Relaxed structures: CoIn8

One point defect at a time was put into CoIn8: In vacancy (next to 9 In); In vacancy (next to 1 Co and 8 In); In vacancy (next to 2 Co and 8 In). The perfect cell has 27 atoms. Its lattice was held, and the atoms relaxed.

CoIn8 (P31m), relaxed in PBEsol:
{"group": "P31m", "cell": {"a": 7.793, "c": 3.898}, "sites": [["Co", "1a", 0, 0, 0.9995], ["In", "2b", "1/3", "2/3", 0.4997], ["In", "3c", 0, 0.3577, 0.0002], ["In", "3c", 0, 0.7619, 0.5002]]}

CoIn8 (P31m), relaxed in r2SCAN+rVV10:
{"group": "P31m", "cell": {"a": 7.743, "c": 3.97}, "sites": [["Co", "1a", 0, 0, 0.9997], ["In", "2b", "1/3", "2/3", 0.4996], ["In", "3c", 0, 0.3543, 0.0001], ["In", "3c", 0, 0.7625, 0.5002]]}

A neutral In vacancy (next to 9 In) in CoIn8 (P31m), 27-atom cell, relaxed in r2SCAN:
{"group": "R3", "cell": {"a": 13.484, "c": 12.035}, "sites": [["Co", "9b", 0.0042, 0.6708, 0], ["In", "3a", 0, 0, 0.4959], ["In", "3a", 0, 0, 0.8253], ["In", "9b", 0.0047, 0.3339, 0.5021], ["In", "9b", 0.0749, 0.5852, 0.4958], ["In", "9b", 0.0754, 0.8191, 0.503], ["In", "9b", 0.082, 0.8348, 0.1689], ["In", "9b", 0.2006, 0.094, 0.0036], ["In", "9b", 0.2123, 0.0943, 0.3308], ["In", "9b", 0.2161, 0.4498, 0.3333]]}

A neutral In vacancy (next to 9 In) in CoIn8 (P31m), 27-atom cell, relaxed in PBEsol:
{"group": "R3", "cell": {"a": 13.498, "c": 11.695}, "sites": [["Co", "9b", 0.0054, 0.6709, 0.3338], ["In", "3a", 0, 0, 0.1518], ["In", "3a", 0, 0, 0.8366], ["In", "9b", 0.005, 0.3342, 0.8353], ["In", "9b", 0.0748, 0.5842, 0.8295], ["In", "9b", 0.0769, 0.8206, 0.8386], ["In", "9b", 0.0826, 0.836, 0.4996], ["In", "9b", 0.1955, 0.0873, 0.3378], ["In", "9b", 0.2052, 0.0896, 0.663], ["In", "9b", 0.2126, 0.4474, 0.6664]]}

A neutral In vacancy (next to 9 In) in CoIn8 (P31m), 27-atom cell, relaxed in r2SCAN+rVV10:
{"group": "R3", "cell": {"a": 13.411, "c": 11.909}, "sites": [["Co", "9b", 0.0047, 0.6712, 0.3335], ["In", "3a", 0, 0, 0.1566], ["In", "3a", 0, 0, 0.8311], ["In", "9b", 0.0051, 0.3338, 0.8355], ["In", "9b", 0.075, 0.5846, 0.8292], ["In", "9b", 0.0756, 0.8193, 0.837], ["In", "9b", 0.0824, 0.8366, 0.5015], ["In", "9b", 0.1985, 0.0916, 0.3375], ["In", "9b", 0.2099, 0.0926, 0.6636], ["In", "9b", 0.215, 0.449, 0.6664]]}

A neutral In vacancy (next to 1 Co and 8 In) in CoIn8 (P31m), 27-atom cell, relaxed in r2SCAN:
26
Lattice="-3.8924 6.7418 4.0116 -3.8924 -6.7418 4.0116 7.7848 0 4.0116" pbc="T T T"
In -1.917 0 2.071
In -1.154 -2.459 3.915
Co -0.021 0 3.947
In -1.154 2.459 3.915
In 2.662 0 3.977
Co 7.576 0 4.006
In -2.861 -5.22 5.731
In -2.861 5.22 5.731
In -3.827 -2.289 5.848
In -3.827 2.289 5.848
In -1.86 0 5.94
In 3.84 -2.283 6.008
In 3.84 2.283 6.008
In 0.889 -1.551 6.074
In 0.889 1.551 6.074
In -0.038 -4.441 6.167
In -0.038 4.441 6.167
In 2.429 -4.353 8.042
In 2.429 4.353 8.042
In -1.404 -2.295 8.087
Co 0.004 0 8.114
In 2.706 0 8.11
In -1.404 2.295 8.087
In -1.923 0 10.04
In 1.012 -1.544 10.264
In 1.012 1.544 10.264

A neutral In vacancy (next to 1 Co and 8 In) in CoIn8 (P31m), 27-atom cell, relaxed in PBEsol:
26
Lattice="-3.8965 6.7489 3.8984 -3.8965 -6.7489 3.8984 7.7929 0 3.8984" pbc="T T T"
In -1.958 0 2.006
In -1.213 -2.448 3.808
Co -0.005 0 3.826
In -1.213 2.448 3.808
In 2.733 0 3.864
Co 7.548 0 3.889
In -2.892 -5.219 5.595
In -2.892 5.219 5.595
In -3.816 -2.284 5.722
In -3.816 2.284 5.722
In -1.844 0 5.821
In -0.052 -4.472 5.875
In 3.851 -2.293 5.909
In 0.912 -1.567 5.883
In 0.912 1.567 5.883
In 3.851 2.293 5.909
In -0.052 4.472 5.875
In 2.378 -4.341 7.808
In 2.378 4.341 7.808
In -1.347 -2.372 7.861
Co 0.028 0 7.891
In 2.752 0 7.881
In -1.347 2.372 7.861
In -1.946 0 9.713
In 1.028 -1.549 9.983
In 1.028 1.549 9.983

A neutral In vacancy (next to 1 Co and 8 In) in CoIn8 (P31m), 27-atom cell, relaxed in r2SCAN+rVV10:
26
Lattice="-3.8713 6.7053 3.9697 -3.8713 -6.7053 3.9697 7.7426 0 3.9697" pbc="T T T"
In -1.925 0 2.041
In -1.173 -2.445 3.878
Co -0.02 0 3.898
In 2.667 0 3.934
In -1.173 2.445 3.878
Co 7.529 0 3.963
In -2.85 -5.186 5.679
In -2.85 5.186 5.679
In -3.802 -2.274 5.811
In -3.802 2.274 5.811
In 3.819 -2.274 5.943
In -1.848 0 5.89
In 3.819 2.274 5.943
In 0.89 -1.548 6.007
In 0.89 1.548 6.007
In -0.039 -4.421 6.078
In -0.039 4.421 6.078
In 2.414 -4.314 7.953
In -1.391 -2.296 8.005
Co 0.013 0 8.038
In 2.714 0 8.022
In -1.391 2.296 8.005
In 2.414 4.314 7.953
In -1.926 0 9.932
In 1.018 -1.539 10.16
In 1.018 1.539 10.16

A neutral In vacancy (next to 2 Co and 8 In) in CoIn8 (P31m), 27-atom cell, relaxed in r2SCAN:
26
Lattice="-3.8924 6.7418 4.0116 -3.8924 -6.7418 4.0116 7.7848 0 4.0116" pbc="T T T"
Co 0.232 0 0.15
In 1.056 -1.642 2.047
In 1.056 1.642 2.047
In -1.757 0 2.143
In -1.225 -2.559 3.986
Co 0.119 0 4
In -1.225 2.559 3.986
In 2.841 0 4.065
In -3.975 -2.282 5.746
In -1.863 0 5.667
In -3.975 2.282 5.746
In 0.955 -1.643 5.996
In 0.955 1.643 5.996
In 3.971 -2.295 6.092
In 3.971 2.295 6.092
In 0.065 -4.466 6.317
In 0.065 4.466 6.317
Co 0.059 0 7.811
In 2.532 -4.629 7.999
In -4.929 0 7.968
In 2.742 0 8.005
In 2.532 4.629 7.999
In -1.891 -1.675 8.196
In -1.891 1.675 8.196
In 0.717 -1.493 9.937
In 0.717 1.493 9.937

A neutral In vacancy (next to 2 Co and 8 In) in CoIn8 (P31m), 27-atom cell, relaxed in PBEsol:
26
Lattice="-3.8965 6.7489 3.8984 -3.8965 -6.7489 3.8984 7.7929 0 3.8984" pbc="T T T"
Co 0.182 0 0.188
In 0.984 -1.66 2.055
In 0.984 1.66 2.055
In -1.836 0 2.156
In -1.347 -2.563 3.927
In 2.873 0 3.946
In -1.347 2.563 3.927
Co 0.068 0 3.958
In -4.025 -2.287 5.629
In -4.025 2.287 5.629
In -1.914 0 5.697
In 0.98 -1.693 5.789
In 0.98 1.693 5.789
In 0.068 -4.575 5.948
In 3.944 -2.355 5.897
In 3.944 2.355 5.897
In 0.068 4.575 5.948
Co 0.086 0 7.572
In 2.438 -4.693 7.746
In 2.779 0 7.73
In 2.438 4.693 7.746
In -1.542 -2.14 7.833
In -4.926 0 7.813
In -1.542 2.14 7.833
In 0.773 -1.472 9.716
In 0.773 1.472 9.716

A neutral In vacancy (next to 2 Co and 8 In) in CoIn8 (P31m), 27-atom cell, relaxed in r2SCAN+rVV10:
26
Lattice="-3.8713 6.7053 3.9697 -3.8713 -6.7053 3.9697 7.7426 0 3.9697" pbc="T T T"
Co 0.223 0 0.156
In 1.037 -1.647 2.037
In 1.037 1.647 2.037
In -1.771 0 2.123
In -1.249 -2.555 3.952
Co 0.108 0 3.965
In 2.829 0 4.018
In -1.249 2.555 3.952
In -1.867 0 5.626
In -3.96 -2.265 5.699
In -3.96 2.265 5.699
In 0.954 -1.65 5.922
In 0.954 1.65 5.922
In 3.942 -2.297 6.001
In 3.942 2.297 6.001
In 0.057 -4.452 6.246
In 0.057 4.452 6.246
Co 0.068 0 7.72
In 2.515 -4.596 7.908
In -4.889 0 7.913
In 2.746 0 7.899
In 2.515 4.596 7.908
In -1.839 -1.715 8.11
In -1.839 1.715 8.11
In 0.74 -1.483 9.84
In 0.74 1.483 9.84
